Crystal record: Ba4Y3BiO10 (P1)

This crystal was modelled from Ba2Bi2O5 (P21/c) by replacing 75% of the Bi by Sb in an ordered pattern, then replacing Sb by Y.

Structure relaxed by PBEsol in our DFT code. Also run on that structure: the hybrid HSE06 (VASP). Relaxed separately: the machine-learned potential SevenNet-0+D3(BJ).

Computing times, on virtual CPUs of a shared AMD EPYC server
Method | k-points | One run
PBEsol (our DFT code) | 3×3×4 | 82 s on 1 CPU
r2SCAN (our DFT code) | 3×3×4 | 98 s on 1 CPU
LMBJ (VASP) | 3×3×4 | not given
HISS (our DFT code) | 2×2×2 | 1.7 min on 1 CPU
HSE06 (VASP) | 2×2×2 | not given
SevenNet-0+D3(BJ) | n/a | under 1 s on 1 CPU
One run is the wall time to compute the 18-atom cell from scratch, at fixed geometry with those k-points, plus any analysis of its bands, orbitals and charges, which differs between methods.

An atom moved by 2.2 Å as the cell relaxed, so its bonds may not be those that it was built with. The cell's proportions changed by 32% as it relaxed. Spin-orbit coupling is left out of the properties listed below, though the crystal holds Bi.

Method | Band gap (eV) | Formation energy (eV/atom) | Volume per atom (Å³) | Mean static permittivity
PBEsol | 3.11 | −2.773 | 20.01 | 14.0
HSE06 | 4.38 | n/a | n/a | n/a
SevenNet-0+D3(BJ) | n/a | −2.797 | 20.68 | n/a

In PBEsol the gap is indirect; the valence edge is mainly O p.

At 0 K, PBEsol finds no imaginary vibration at the zone centre, though SevenNet-0+D3(BJ) finds almost no stiffness against one strain.

The crystal is triclinic (P1). Its primitive cell in extended XYZ format, in Å:
18
Lattice="7.6643 -0.2604 1.093 -0.2603 7.4489 0.1312 -0.212 0.1368 6.2883" pbc="T T T"
O 6.808 0.239 6.07
O 0.694 3.027 3.639
O 0.161 5.326 0.781
O 5.445 2.028 0.943
O 5.095 1.393 3.778
O 1.902 6.084 3.897
O 2.327 0.609 6.133
O 4.56 6.629 1.897
O 5.145 4.197 4.958
O 2.927 3.548 1.529
Ba 2.875 0.937 2.277
Ba 4.276 6.634 5.463
Ba 5.298 4.194 2.337
Ba 2.814 3.023 5.43
Y 1.364 4.62 2.406
Y 6.326 2.36 5.312
Y 0.603 6.762 5.487
Bi 6.345 0.524 2.068